Relaxed structures: Ti4CrAlN2

One point defect at a time was put into Ti4CrAlN2: Al vacancy; Cr-on-Al antisite. The perfect cell has 32 atoms. Its lattice was held, and the atoms relaxed.

A neutral Al vacancy in Ti4CrAlN2 (P-6m2), 32-atom cell, spin-polarized, relaxed in PBEsol:
{"group": "P-6m2", "cell": {"a": 5.866, "c": 13.42}, "sites": [["Al", "3k", 0.5019, 0.0038, 0.5], ["Cr", "1e", "2/3", "1/3", 0], ["Cr", "3j", 0.1674, 0.3348, 0], ["N", "2h", "1/3", "2/3", 0.2503], ["N", "6n", 0.3339, 0.167, 0.2483], ["Ti", "2g", 0, 0, 0.1592], ["Ti", "2i", "2/3", "1/3", 0.3338], ["Ti", "6n", 0.1659, 0.3318, 0.3343], ["Ti", "6n", 0.5001, 0.0003, 0.1594]]}

A neutral Al vacancy in Ti4CrAlN2 (P-6m2), 32-atom cell, spin-polarized, relaxed in r2SCAN:
{"group": "P-6m2", "cell": {"a": 5.933, "c": 13.64}, "sites": [["Al", "3k", 0.5014, 0.0028, 0.5], ["Cr", "1e", "2/3", "1/3", 0], ["Cr", "3j", 0.1672, 0.3344, 0], ["N", "2h", "1/3", "2/3", 0.2528], ["N", "6n", 0.334, 0.167, 0.2511], ["Ti", "2g", 0, 0, 0.1632], ["Ti", "2i", "2/3", "1/3", 0.3363], ["Ti", "6n", 0.1661, 0.3323, 0.3361], ["Ti", "6n", 0.5, 0, 0.1635]]}

A neutral Cr-on-Al antisite in Ti4CrAlN2 (P-6m2), 32-atom cell, spin-polarized, relaxed in PBEsol:
{"group": "P-6m2", "cell": {"a": 5.866, "c": 13.42}, "sites": [["Al", "3k", 0.0003, 0.5001, 0.5], ["Cr", "1b", 0, 0, 0.5], ["Cr", "1e", "2/3", "1/3", 0], ["Cr", "3j", 0.1675, 0.335, 0], ["N", "2h", "1/3", "2/3", 0.2474], ["N", "6n", 0.3338, 0.1669, 0.2473], ["Ti", "2g", 0, 0, 0.1575], ["Ti", "2i", "2/3", "1/3", 0.3343], ["Ti", "6n", 0.1659, 0.3318, 0.3333], ["Ti", "6n", 0.5002, 0.0004, 0.1579]]}

A neutral Cr-on-Al antisite in Ti4CrAlN2 (P-6m2), 32-atom cell, spin-polarized, relaxed in r2SCAN:
{"group": "P-6m2", "cell": {"a": 5.933, "c": 13.64}, "sites": [["Al", "3k", 0.5, 0.0001, 0.5], ["Cr", "1b", 0, 0, 0.5], ["Cr", "1e", "2/3", "1/3", 0], ["Cr", "3j", 0.1669, 0.3338, 0], ["N", "2h", "1/3", "2/3", 0.2499], ["N", "6n", 0.3341, 0.1671, 0.2497], ["Ti", "2g", 0, 0, 0.1612], ["Ti", "2i", "2/3", "1/3", 0.3356], ["Ti", "6n", 0.166, 0.3321, 0.3339], ["Ti", "6n", 0.5004, 0.0007, 0.1616]]}
